Relaxed structures: VMnRuZn

In VMnRuZn, one Ru atom in 8 was replaced by Ni, Mo or Pd. All runs used one cell of 32 atoms, in which the atoms and the lattice relaxed.

VMnRuZn (F-43m), spin-polarized, relaxed in PBEsol (doubtful):
{"group": "F-43m", "cell": {"a": 5.87}, "sites": [["Mn", "4d", 0.25, 0.25, 0.75], ["Ru", "4c", 0.25, 0.25, 0.25], ["V", "4a", 0, 0, 0], ["Zn", "4b", 0, 0, 0.5]]}

Ni substituting for Ru in VMnRuZn (F-43m), 1 in 8, spin-polarized, relaxed in PBEsol (doubtful):
{"group": "F-43m", "cell": {"a": 11.703}, "sites": [["Mn", "4c", 0.25, 0.25, 0.25], ["Mn", "4d", 0.25, 0.25, 0.75], ["Mn", "24f", 0, 0, 0.2506], ["Ni", "4a", 0, 0, 0], ["Ru", "4b", 0, 0, 0.5], ["Ru", "24g", 0.0022, 0.25, 0.75], ["V", "16e", 0.125, 0.125, 0.625], ["V", "16e", 0.1283, 0.1283, 0.1283], ["Zn", "16e", 0.1205, 0.1205, 0.8795], ["Zn", "16e", 0.1256, 0.1256, 0.3744]]}

Ni substituting for Ru in VMnRuZn (F-43m), 1 in 8, spin-polarized, relaxed in r2SCAN (doubtful):
{"group": "F-43m", "cell": {"a": 11.938}, "sites": [["Mn", "4c", 0.25, 0.25, 0.25], ["Mn", "4d", 0.25, 0.25, 0.75], ["Mn", "24f", 0, 0, 0.25], ["Ni", "4a", 0, 0, 0], ["Ru", "4b", 0, 0, 0.5], ["Ru", "24g", 0.0038, 0.25, 0.75], ["V", "16e", 0.1249, 0.1249, 0.6249], ["V", "16e", 0.1284, 0.1284, 0.1284], ["Zn", "16e", 0.1201, 0.1201, 0.8799], ["Zn", "16e", 0.1254, 0.1254, 0.3746]]}

Mo substituting for Ru in VMnRuZn (F-43m), 1 in 8, spin-polarized, relaxed in PBEsol (doubtful):
{"group": "F-43m", "cell": {"a": 11.779}, "sites": [["Mn", "4c", 0.25, 0.25, 0.25], ["Mn", "4d", 0.25, 0.25, 0.75], ["Mn", "24f", 0, 0, 0.2506], ["Mo", "4a", 0, 0, 0], ["Ru", "4b", 0, 0, 0.5], ["Ru", "24g", 0.0006, 0.25, 0.75], ["V", "16e", 0.1245, 0.1245, 0.6245], ["V", "16e", 0.1258, 0.1258, 0.1258], ["Zn", "16e", 0.1249, 0.1249, 0.3751], ["Zn", "16e", 0.1259, 0.1259, 0.8741]]}

Mo substituting for Ru in VMnRuZn (F-43m), 1 in 8, spin-polarized, relaxed in r2SCAN (doubtful):
{"group": "F-43m", "cell": {"a": 11.991}, "sites": [["Mn", "4c", 0.25, 0.25, 0.25], ["Mn", "4d", 0.25, 0.25, 0.75], ["Mn", "24f", 0, 0, 0.2508], ["Mo", "4a", 0, 0, 0], ["Ru", "4b", 0, 0, 0.5], ["Ru", "24g", 0.0007, 0.25, 0.75], ["V", "16e", 0.1247, 0.1247, 0.6247], ["V", "16e", 0.1258, 0.1258, 0.1258], ["Zn", "16e", 0.1249, 0.1249, 0.3751], ["Zn", "16e", 0.1257, 0.1257, 0.8743]]}

Pd substituting for Ru in VMnRuZn (F-43m), 1 in 8, spin-polarized, relaxed in PBEsol (doubtful):
{"group": "F-43m", "cell": {"a": 11.75}, "sites": [["Mn", "4c", 0.25, 0.25, 0.25], ["Mn", "4d", 0.25, 0.25, 0.75], ["Mn", "24f", 0, 0, 0.251], ["Pd", "4a", 0, 0, 0], ["Ru", "4b", 0, 0, 0.5], ["Ru", "24g", 0.0011, 0.25, 0.75], ["V", "16e", 0.1252, 0.1252, 0.6252], ["V", "16e", 0.1311, 0.1311, 0.1311], ["Zn", "16e", 0.124, 0.124, 0.876], ["Zn", "16e", 0.1252, 0.1252, 0.3748]]}

Pd substituting for Ru in VMnRuZn (F-43m), 1 in 8, spin-polarized, relaxed in r2SCAN (doubtful):
{"group": "F-43m", "cell": {"a": 11.989}, "sites": [["Mn", "4c", 0.25, 0.25, 0.25], ["Mn", "4d", 0.25, 0.25, 0.75], ["Mn", "24f", 0, 0, 0.25], ["Pd", "4a", 0, 0, 0], ["Ru", "4b", 0, 0, 0.5], ["Ru", "24g", 0.0026, 0.25, 0.75], ["V", "16e", 0.1249, 0.1249, 0.6249], ["V", "16e", 0.1315, 0.1315, 0.1315], ["Zn", "16e", 0.1238, 0.1238, 0.8762], ["Zn", "16e", 0.1251, 0.1251, 0.3749]]}
